Relaxed structures: BeCd3Se4

In BeCd3Se4, one Cd atom in 12 was replaced by Ga or Tl. All runs used one cell of 32 atoms, in which the atoms and the lattice relaxed.

BeCd3Se4 (P-43m), relaxed in vdW-DF3-opt1 (Quantum ESPRESSO):
{"group": "P-43m", "cell": {"a": 5.851}, "sites": [["Be", "1a", 0, 0, 0], ["Cd", "3c", 0, 0.5, 0.5], ["Se", "4e", 0.2233, 0.2233, 0.7767]]}

BeCd3Se4 (P-43m), relaxed in r2SCAN+rVV10 (our DFT code):
{"group": "P-43m", "cell": {"a": 5.854}, "sites": [["Be", "1a", 0, 0, 0], ["Cd", "3c", 0, 0.5, 0.5], ["Se", "4e", 0.2238, 0.2238, 0.7762]]}

BeCd3Se4 (P-43m), relaxed in r2SCANh (our DFT code):
{"group": "P-43m", "cell": {"a": 5.873}, "sites": [["Be", "1a", 0, 0, 0], ["Cd", "3c", 0, 0.5, 0.5], ["Se", "4e", 0.224, 0.224, 0.776]]}

Ga substituting for Cd in BeCd3Se4 (P-43m), 1 in 12, relaxed in r2SCAN (our DFT code):
{"group": "I-42m", "cell": {"a": 11.748, "c": 11.791}, "sites": [["Be", "8i", 0.2492, 0.2492, 0.4979], ["Cd", "2a", 0, 0, 0], ["Cd", "4c", 0, 0.5, 0], ["Cd", "16j", 0.0003, 0.2489, 0.2494], ["Ga", "2b", 0, 0, 0.5], ["Se", "8i", 0.1336, 0.1336, 0.6086], ["Se", "8i", 0.1397, 0.1397, 0.1106], ["Se", "16j", 0.1379, 0.3617, 0.3873]]}

Ga substituting for Cd in BeCd3Se4 (P-43m), 1 in 12, relaxed in PBEsol (our DFT code):
{"group": "I-42m", "cell": {"a": 11.649, "c": 11.704}, "sites": [["Be", "8i", 0.2487, 0.2487, 0.4976], ["Cd", "2a", 0, 0, 0], ["Cd", "4c", 0, 0.5, 0], ["Cd", "16j", 0.0006, 0.2488, 0.249], ["Ga", "2b", 0, 0, 0.5], ["Se", "8i", 0.1331, 0.1331, 0.6087], ["Se", "8i", 0.14, 0.14, 0.1101], ["Se", "16j", 0.1378, 0.3616, 0.3871]]}

Ga substituting for Cd in BeCd3Se4 (P-43m), 1 in 12, relaxed in vdW-DF3-opt1 (Quantum ESPRESSO):
{"group": "I-42m", "cell": {"a": 11.682, "c": 11.738}, "sites": [["Be", "8i", 0.2486, 0.2486, 0.4978], ["Cd", "2a", 0, 0, 0], ["Cd", "4c", 0, 0.5, 0], ["Cd", "16j", 0.0004, 0.2488, 0.249], ["Ga", "2b", 0, 0, 0.5], ["Se", "8i", 0.1335, 0.1335, 0.6085], ["Se", "8i", 0.1403, 0.1403, 0.11], ["Se", "16j", 0.1379, 0.3613, 0.3874]]}

Ga substituting for Cd in BeCd3Se4 (P-43m), 1 in 12, relaxed in r2SCAN+rVV10 (our DFT code):
{"group": "I-42m", "cell": {"a": 11.689, "c": 11.74}, "sites": [["Be", "8i", 0.2489, 0.2489, 0.4978], ["Cd", "2a", 0, 0, 0], ["Cd", "4c", 0, 0.5, 0], ["Cd", "16j", 0.0002, 0.2488, 0.2492], ["Ga", "2b", 0, 0, 0.5], ["Se", "8i", 0.1334, 0.1334, 0.6085], ["Se", "8i", 0.1399, 0.1399, 0.1104], ["Se", "16j", 0.1378, 0.3616, 0.3872]]}

Ga substituting for Cd in BeCd3Se4 (P-43m), 1 in 12, relaxed in HSE06 (our DFT code):
{"group": "I-42m", "cell": {"a": 11.762, "c": 11.782}, "sites": [["Be", "8i", 0.2494, 0.2494, 0.4983], ["Cd", "2a", 0, 0, 0], ["Cd", "4c", 0, 0.5, 0], ["Cd", "16j", 0.0004, 0.2491, 0.2496], ["Ga", "2b", 0, 0, 0.5], ["Se", "8i", 0.1347, 0.1347, 0.6088], ["Se", "8i", 0.1395, 0.1395, 0.1109], ["Se", "16j", 0.1381, 0.3617, 0.3876]]}

Tl substituting for Cd in BeCd3Se4 (P-43m), 1 in 12, spin-polarized, relaxed in r2SCAN (our DFT code):
{"group": "I-42m", "cell": {"a": 11.874, "c": 11.736}, "sites": [["Be", "8i", 0.2465, 0.2465, 0.0014], ["Cd", "2a", 0, 0, 0], ["Cd", "4c", 0, 0.5, 0], ["Cd", "16j", 0.0008, 0.2525, 0.2495], ["Se", "8i", 0.1358, 0.1358, 0.1135], ["Se", "8i", 0.1473, 0.1473, 0.6191], ["Se", "16j", 0.1377, 0.362, 0.8895], ["Tl", "2b", 0, 0, 0.5]]}

Tl substituting for Cd in BeCd3Se4 (P-43m), 1 in 12, spin-polarized, relaxed in PBEsol (our DFT code):
{"group": "I-42m", "cell": {"a": 11.774, "c": 11.641}, "sites": [["Be", "8i", 0.2466, 0.2466, 0.0009], ["Cd", "2a", 0, 0, 0], ["Cd", "4c", 0, 0.5, 0], ["Cd", "16j", 0.001, 0.2525, 0.2494], ["Se", "8i", 0.1361, 0.1361, 0.1133], ["Se", "8i", 0.1469, 0.1469, 0.6189], ["Se", "16j", 0.1378, 0.362, 0.8894], ["Tl", "2b", 0, 0, 0.5]]}

Tl substituting for Cd in BeCd3Se4 (P-43m), 1 in 12, spin-polarized, relaxed in r2SCAN+rVV10 (our DFT code):
{"group": "I-42m", "cell": {"a": 11.817, "c": 11.672}, "sites": [["Be", "8i", 0.2464, 0.2464, 0.0012], ["Cd", "2a", 0, 0, 0], ["Cd", "4c", 0, 0.5, 0], ["Cd", "16j", 0.001, 0.2525, 0.2496], ["Se", "8i", 0.1358, 0.1358, 0.1135], ["Se", "8i", 0.1472, 0.1472, 0.619], ["Se", "16j", 0.1377, 0.3619, 0.8895], ["Tl", "2b", 0, 0, 0.5]]}

Tl substituting for Cd in BeCd3Se4 (P-43m), 1 in 12, spin-polarized, relaxed in HSE06 (our DFT code):
{"group": "I-42m", "cell": {"a": 11.881, "c": 11.734}, "sites": [["Be", "8i", 0.2465, 0.2465, 0.0017], ["Cd", "2a", 0, 0, 0], ["Cd", "4c", 0, 0.5, 0], ["Cd", "16j", 0.0007, 0.2524, 0.2495], ["Se", "8i", 0.1358, 0.1358, 0.1133], ["Se", "8i", 0.1472, 0.1472, 0.6189], ["Se", "16j", 0.1379, 0.3618, 0.8897], ["Tl", "2b", 0, 0, 0.5]]}
